Computed properties of HgFe (P4/mmm)

HgFe was modelled from PtMn (P4/mmm) by replacing Mn by Fe, then replacing Pt by Hg.

Method
PBEsol: plane-wave DFT (VASP), gave the structure
WC: plane-wave DFT with the Wu-Cohen GGA (GPAW), relaxed for itself

Computing times, on virtual CPUs of a shared Intel Xeon server
Method | k-points | One run
PBEsol (VASP) | 10×10×10 | not given
WC (GPAW) | 10×10×10 | 3.4 min on 4 CPUs
PBEsol+DMFT (w2dynamics) | 18×18×16 | not given
One run is the wall time to compute the 4-atom cell from scratch, at fixed geometry with those k-points, plus any analysis of its bands, orbitals and charges, which differs between methods. DMFT's k-points and times are for primitive cells, which can have fewer atoms, and one run covers its bands and all the iterations of its loop.

The cell's proportions changed by 28% as it relaxed. A machine-learned potential finds that this structure, once disturbed, distorts and gains at least 46 meV per atom. The anisotropy is the energy with the spins across an axis, as a mean over such directions, less that with them along it. Here that axis is the magnetic structure's main axis of symmetry. It is the spin-orbit part alone, with no dipolar or shape energy, for a perfectly ordered crystal at 0 K, from the magnetic force theorem on a finer k-mesh than the one listed (in the first method, 19×19×19). In tests on 17 metals, PBEsol gave the measured sign for 16, but came within a factor of two for only 10. Bulk HgFe was computed with one antiparallel order, which can lower its symmetry. At its relaxed geometry under PBEsol, the parallel order ends about 155 meV per magnetic atom lower, so the moment, gap and stability given are not the ground state's.

Structure
The crystal is tetragonal, P4/mmm (No. 123), with a = 3.114 Å, c = 3.280 Å. Its sites are Fe 1a (0, 0, 0); Hg 1d (1/2, 1/2, 1/2).

Properties
Property | Method and value
Formation energy (eV/atom) | PBEsol gives 0.535, WC gives 0.524
Volume per atom (Å³) | PBEsol gives 15.90, WC gives 16.05
Magnetocrystalline anisotropy (positive for an easy axis), in meV/atom | PBEsol gives 0.044, WC gives 0.086
Magnetocrystalline anisotropy per volume (positive for an easy axis), in MJ/m³ | PBEsol gives 0.44, WC gives 0.85

It has no band gap in PBEsol, and the states at the Fermi level are mainly Fe d. LAK in the program VASP has no result, as it relaxes the crystal to another structure. The machine-learned potential MACE-MPA-0 has no result, as it relaxes the crystal to another structure. Dynamical mean-field theory (PBEsol+DMFT in w2dynamics; U = 6.6 eV and J = 0.82 eV on Fe d) describes the paramagnet at 600 K. Such results depend on U and J. The paramagnet is a metal whose carriers scatter strongly off the large moments of Fe, so no mass enhancement is given. It has unscreened d moments of up to 2.4 μB.

Stability
At 0 K, PBEsol finds almost no stiffness against one strain. GAM in the program VASP relaxes the crystal into a higher symmetry, or very nearly so. In PBEsol it is unstable against its elements.